Relaxed structures: Na3GaI4

In Na3GaI4, a fraction x of the Na atoms was replaced by Li. Every composition used one cell of 8 atoms with 3 of these sites, and the atoms and the lattice relaxed.

Na3GaI4 (I4/mmm), relaxed in LDA (GPAW):
{"group": "I4/mmm", "cell": {"a": 6.281, "c": 12.591}, "sites": [["Ga", "2b", 0, 0, 0.5], ["I", "4c", 0, 0.5, 0], ["I", "4e", 0, 0, 0.2477], ["Na", "2a", 0, 0, 0], ["Na", "4d", 0, 0.5, 0.25]]}

Na2LiGaI4 (I4/mmm), relaxed in PBEsol (our DFT code):
{"group": "I4/mmm", "cell": {"a": 6.332, "c": 12.506}, "sites": [["Ga", "2b", 0, 0, 0.5], ["I", "4c", 0, 0.5, 0], ["I", "4e", 0, 0, 0.2361], ["Li", "2a", 0, 0, 0], ["Na", "4d", 0, 0.5, 0.25]]}

Na2LiGaI4 (I4/mmm), relaxed in LDA (GPAW):
{"group": "I4/mmm", "cell": {"a": 6.215, "c": 12.282}, "sites": [["Ga", "2b", 0, 0, 0.5], ["I", "4c", 0, 0.5, 0], ["I", "4e", 0, 0, 0.2369], ["Li", "2a", 0, 0, 0], ["Na", "4d", 0, 0.5, 0.25]]}

NaLi2GaI4 (I4/mmm), unstable to distortion according to a learned potential, relaxed in PBEsol (our DFT code):
{"group": "I4/mmm", "cell": {"a": 6.202, "c": 12.443}, "sites": [["Ga", "2b", 0, 0, 0.5], ["I", "4c", 0, 0.5, 0], ["I", "4e", 0, 0, 0.2481], ["Li", "4d", 0, 0.5, 0.25], ["Na", "2a", 0, 0, 0]]}

NaLi2GaI4 (I4/mmm), unstable to distortion according to a learned potential, relaxed in LDA (GPAW):
{"group": "I4/mmm", "cell": {"a": 6.102, "c": 12.235}, "sites": [["Ga", "2b", 0, 0, 0.5], ["I", "4c", 0, 0.5, 0], ["I", "4e", 0, 0, 0.2476], ["Li", "4d", 0, 0.5, 0.25], ["Na", "2a", 0, 0, 0]]}

Li3GaI4 (I4/mmm), relaxed in PBEsol (our DFT code):
{"group": "I4/mmm", "cell": {"a": 6.109, "c": 12.013}, "sites": [["Ga", "2b", 0, 0, 0.5], ["I", "4c", 0, 0.5, 0], ["I", "4e", 0, 0, 0.238], ["Li", "2a", 0, 0, 0], ["Li", "4d", 0, 0.5, 0.25]]}

Li3GaI4 (I4/mmm), relaxed in LDA (GPAW):
{"group": "I4/mmm", "cell": {"a": 6.021, "c": 11.847}, "sites": [["Ga", "2b", 0, 0, 0.5], ["I", "4c", 0, 0.5, 0], ["I", "4e", 0, 0, 0.2383], ["Li", "2a", 0, 0, 0], ["Li", "4d", 0, 0.5, 0.25]]}
